Relaxed structures: WCrSe4

In WCrSe4, every Se atom was replaced by S or Te. Each began in the structure of WCrSe4, and the atoms and the lattice relaxed within its symmetry.

WCrS4 (P-6m2), held on the lattice of WCrSe4, relaxed in rev-vdW-DF2 (VASP):
{"group": "P-6m2", "cell": {"a": 3.254, "c": 12.912}, "sites": [["Cr", "1a", 0, 0, 0], ["S", "2g", 0, 0, 0.3798], ["S", "2h", "1/3", "2/3", 0.1098], ["W", "1d", "1/3", "2/3", 0.5]]}
